Relaxed structures: Pd3GaBiS2

Biaxial strain was applied to Pd3GaBiS2 in the (10-10) plane. Positive strain is tensile. Indices refer to the conventional cell of the ordered crystal (R-3m). The atoms and the rest of the lattice relaxed, so that the only stress is the imposed one.

Pd3GaBiS2 (R-3m), -3% biaxial strain in the (10-10) plane, relaxed in PBE (GPAW):
{"group": "C2/m", "cell": {"a": 10.003, "b": 5.52, "c": 5.804, "beta": 124.01}, "sites": [["Bi", "2a", 0, 0, 0], ["Ga", "2d", 0, 0.5, 0.5], ["Pd", "2c", 0, 0, 0.5], ["Pd", "4e", 0.25, 0.25, 0], ["S", "4i", 0.2143, 0.5, 0.2963]]}

Pd3GaBiS2 (R-3m), -1.5% biaxial strain in the (10-10) plane, relaxed in PBE (GPAW):
{"group": "C2/m", "cell": {"a": 10.032, "b": 5.606, "c": 5.828, "beta": 125.04}, "sites": [["Bi", "2a", 0, 0, 0], ["Ga", "2d", 0, 0.5, 0.5], ["Pd", "2c", 0, 0, 0.5], ["Pd", "4f", 0.25, 0.25, 0.5], ["S", "4i", 0.2131, 0.5, 0.1352]]}

Pd3GaBiS2 (R-3m), +1.5% biaxial strain in the (10-10) plane, relaxed in PBE (GPAW):
{"group": "C2/m", "cell": {"a": 9.703, "b": 5.777, "c": 5.877, "beta": 123.23}, "sites": [["Bi", "2a", 0, 0, 0], ["Ga", "2d", 0, 0.5, 0.5], ["Pd", "2c", 0, 0, 0.5], ["Pd", "4f", 0.25, 0.25, 0.5], ["S", "4i", 0.2138, 0.5, 0.1443]]}

Pd3GaBiS2 (R-3m), +3% biaxial strain in the (10-10) plane, relaxed in PBE (GPAW):
{"group": "C2/m", "cell": {"a": 9.56, "b": 5.862, "c": 5.898, "beta": 122.24}, "sites": [["Bi", "2a", 0, 0, 0], ["Ga", "2d", 0, 0.5, 0.5], ["Pd", "2c", 0, 0, 0.5], ["Pd", "4f", 0.25, 0.25, 0.5], ["S", "4i", 0.2151, 0.5, 0.1497]]}

Pd3GaBiS2 (R-3m), +3% biaxial strain in the (10-10) plane, other dimensions held, relaxed in PBE (GPAW):
{"group": "C2/m", "cell": {"a": 9.857, "b": 5.862, "c": 5.974, "beta": 123.37}, "sites": [["Bi", "2a", 0, 0, 0], ["Ga", "2d", 0, 0.5, 0.5], ["Pd", "2c", 0, 0, 0.5], ["Pd", "4f", 0.25, 0.25, 0.5], ["S", "4i", 0.2177, 0.5, 0.1567]]}
